Relaxed structures: Pb2SnSeTe2

Biaxial strain was applied to Pb2SnSeTe2 in the (100) plane. Positive strain is tensile. Indices refer to the conventional cell of the ordered crystal (Cm). The atoms and the rest of the lattice relaxed, so that the only stress is the imposed one.

Pb2SnSeTe2 (Cm), relaxed in PBEsol (VASP):
{"group": "Cm", "cell": {"a": 23.082, "b": 4.442, "c": 7.679, "beta": 109.4}, "sites": [["Pb", "2a", 0.0814, 0.5, 0.9128], ["Pb", "2a", 0.2434, 0, 0.2597], ["Pb", "2a", 0.2499, 0.5, 0.7306], ["Pb", "2a", 0.426, 0.5, 0.5721], ["Se", "2a", 0.0057, 0.5, 0.4961], ["Se", "2a", 0.1593, 0.5, 0.3316], ["Sn", "2a", 0.0841, 0, 0.4151], ["Sn", "2a", 0.4168, 0, 0.0988], ["Te", "2a", 0.1669, 0, 0.8328], ["Te", "2a", 0.3284, 0.5, 0.1642], ["Te", "2a", 0.3415, 0, 0.677], ["Te", "2a", 0.4967, 0.5, 0.0091]]}

Pb2SnSeTe2 (Cm), -0.75% biaxial strain in the (100) plane, relaxed in r2SCAN (VASP):
{"group": "Cm", "cell": {"a": 23.54, "b": 4.46, "c": 7.828, "beta": 109.15}, "sites": [["Pb", "2a", 0.0795, 0.5, 0.2627], ["Pb", "2a", 0.2457, 0, 0.2402], ["Pb", "2a", 0.2493, 0.5, 0.7708], ["Pb", "2a", 0.4272, 0.5, 0.2853], ["Se", "2a", 0.0043, 0.5, 0.5007], ["Se", "2a", 0.159, 0.5, 0.9745], ["Sn", "2a", 0.0874, 0, 0.7647], ["Sn", "2a", 0.416, 0, 0.749], ["Te", "2a", 0.1661, 0, 0.4925], ["Te", "2a", 0.3287, 0.5, 0.4855], ["Te", "2a", 0.3398, 0, 0.9965], ["Te", "2a", 0.4969, 0.5, 0.9775]]}

Pb2SnSeTe2 (Cm), -0.75% biaxial strain in the (100) plane, relaxed in PBEsol (VASP):
{"group": "Cm", "cell": {"a": 23.234, "b": 4.408, "c": 7.622, "beta": 109.11}, "sites": [["Pb", "2a", 0.0738, 0, 0.4276], ["Pb", "2a", 0.2499, 0, 0.2689], ["Pb", "2a", 0.2569, 0.5, 0.7402], ["Pb", "2a", 0.4186, 0, 0.087], ["Se", "2a", 0.3409, 0, 0.6687], ["Se", "2a", 0.4939, 0, 0.5034], ["Sn", "2a", 0.0836, 0.5, 0.9019], ["Sn", "2a", 0.4159, 0.5, 0.5846], ["Te", "2a", 0.0034, 0, 0.9912], ["Te", "2a", 0.1582, 0.5, 0.323], ["Te", "2a", 0.1718, 0, 0.836], ["Te", "2a", 0.3329, 0.5, 0.1673]]}

Pb2SnSeTe2 (Cm), -1.5% biaxial strain in the (100) plane, relaxed in r2SCAN (VASP):
{"group": "Cm", "cell": {"a": 23.673, "b": 4.427, "c": 7.769, "beta": 108.64}, "sites": [["Pb", "2a", 0.0804, 0.5, 0.261], ["Pb", "2a", 0.2464, 0, 0.2403], ["Pb", "2a", 0.2506, 0.5, 0.7702], ["Pb", "2a", 0.4281, 0.5, 0.2853], ["Se", "2a", 0.0037, 0.5, 0.5006], ["Se", "2a", 0.1578, 0.5, 0.9751], ["Sn", "2a", 0.0883, 0, 0.7648], ["Sn", "2a", 0.4168, 0, 0.7483], ["Te", "2a", 0.1653, 0, 0.4934], ["Te", "2a", 0.3276, 0.5, 0.4861], ["Te", "2a", 0.3393, 0, 0.9967], ["Te", "2a", 0.4958, 0.5, 0.9782]]}

Pb2SnSeTe2 (Cm), -1.5% biaxial strain in the (100) plane, relaxed in PBEsol (VASP):
{"group": "Cm", "cell": {"a": 23.395, "b": 4.374, "c": 7.564, "beta": 108.81}, "sites": [["Pb", "2a", 0.0736, 0, 0.4276], ["Pb", "2a", 0.2497, 0, 0.2686], ["Pb", "2a", 0.2572, 0.5, 0.7401], ["Pb", "2a", 0.4188, 0, 0.0871], ["Se", "2a", 0.3411, 0, 0.669], ["Se", "2a", 0.4935, 0, 0.503], ["Sn", "2a", 0.0841, 0.5, 0.9028], ["Sn", "2a", 0.4159, 0.5, 0.5843], ["Te", "2a", 0.0035, 0, 0.9913], ["Te", "2a", 0.1579, 0.5, 0.323], ["Te", "2a", 0.1721, 0, 0.836], ["Te", "2a", 0.3328, 0.5, 0.1672]]}

Pb2SnSeTe2 (Cm), -2.25% biaxial strain in the (100) plane, relaxed in r2SCAN (VASP):
{"group": "Cm", "cell": {"a": 23.815, "b": 4.393, "c": 7.709, "beta": 108.88}, "sites": [["Pb", "2a", 0.0792, 0.5, 0.9027], ["Pb", "2a", 0.2423, 0, 0.2528], ["Pb", "2a", 0.2487, 0.5, 0.7284], ["Pb", "2a", 0.4266, 0.5, 0.5703], ["Se", "2a", 0.0079, 0.5, 0.508], ["Se", "2a", 0.1606, 0.5, 0.3401], ["Sn", "2a", 0.0845, 0, 0.4129], ["Sn", "2a", 0.4132, 0, 0.0823], ["Te", "2a", 0.1678, 0, 0.8381], ["Te", "2a", 0.3292, 0.5, 0.1694], ["Te", "2a", 0.3421, 0, 0.6805], ["Te", "2a", 0.4977, 0.5, 0.0146]]}

Pb2SnSeTe2 (Cm), -2.25% biaxial strain in the (100) plane, relaxed in PBEsol (VASP):
{"group": "Cm", "cell": {"a": 23.551, "b": 4.341, "c": 7.507, "beta": 108.51}, "sites": [["Pb", "2a", 0.0811, 0.5, 0.9128], ["Pb", "2a", 0.2424, 0, 0.2601], ["Pb", "2a", 0.2505, 0.5, 0.7316], ["Pb", "2a", 0.4267, 0.5, 0.5722], ["Se", "2a", 0.0071, 0.5, 0.4978], ["Se", "2a", 0.1587, 0.5, 0.3307], ["Sn", "2a", 0.084, 0, 0.4161], ["Sn", "2a", 0.4153, 0, 0.0963], ["Te", "2a", 0.1675, 0, 0.8329], ["Te", "2a", 0.3276, 0.5, 0.1637], ["Te", "2a", 0.3427, 0, 0.6772], ["Te", "2a", 0.4963, 0.5, 0.0086]]}

Pb2SnSeTe2 (Cm), -2.25% biaxial strain in the (100) plane, other dimensions held, relaxed in r2SCAN (VASP):
{"group": "Cm", "cell": {"a": 23.357, "b": 4.393, "c": 7.709, "beta": 108.93}, "sites": [["Pb", "2a", 0.0809, 0.5, 0.2531], ["Pb", "2a", 0.2434, 0, 0.23], ["Pb", "2a", 0.2499, 0.5, 0.7694], ["Pb", "2a", 0.4264, 0.5, 0.2816], ["Se", "2a", 0.006, 0.5, 0.5116], ["Se", "2a", 0.1591, 0.5, 0.9839], ["Sn", "2a", 0.0845, 0, 0.7552], ["Sn", "2a", 0.416, 0, 0.7394], ["Te", "2a", 0.1669, 0, 0.4989], ["Te", "2a", 0.3286, 0.5, 0.4909], ["Te", "2a", 0.3414, 0, 0.0038], ["Te", "2a", 0.497, 0.5, 0.9824]]}

Pb2SnSeTe2 (Cm), -2.25% biaxial strain in the (100) plane, other dimensions held, relaxed in PBEsol (VASP):
{"group": "Cm", "cell": {"a": 23.026, "b": 4.341, "c": 7.507, "beta": 109.0}, "sites": [["Pb", "2a", 0.0811, 0.5, 0.9132], ["Pb", "2a", 0.2428, 0, 0.2622], ["Pb", "2a", 0.2501, 0.5, 0.7298], ["Pb", "2a", 0.4264, 0.5, 0.5717], ["Se", "2a", 0.0068, 0.5, 0.4954], ["Se", "2a", 0.1586, 0.5, 0.3297], ["Sn", "2a", 0.084, 0, 0.4162], ["Sn", "2a", 0.4161, 0, 0.1002], ["Te", "2a", 0.1675, 0, 0.8328], ["Te", "2a", 0.3275, 0.5, 0.163], ["Te", "2a", 0.3428, 0, 0.6773], ["Te", "2a", 0.4963, 0.5, 0.0086]]}
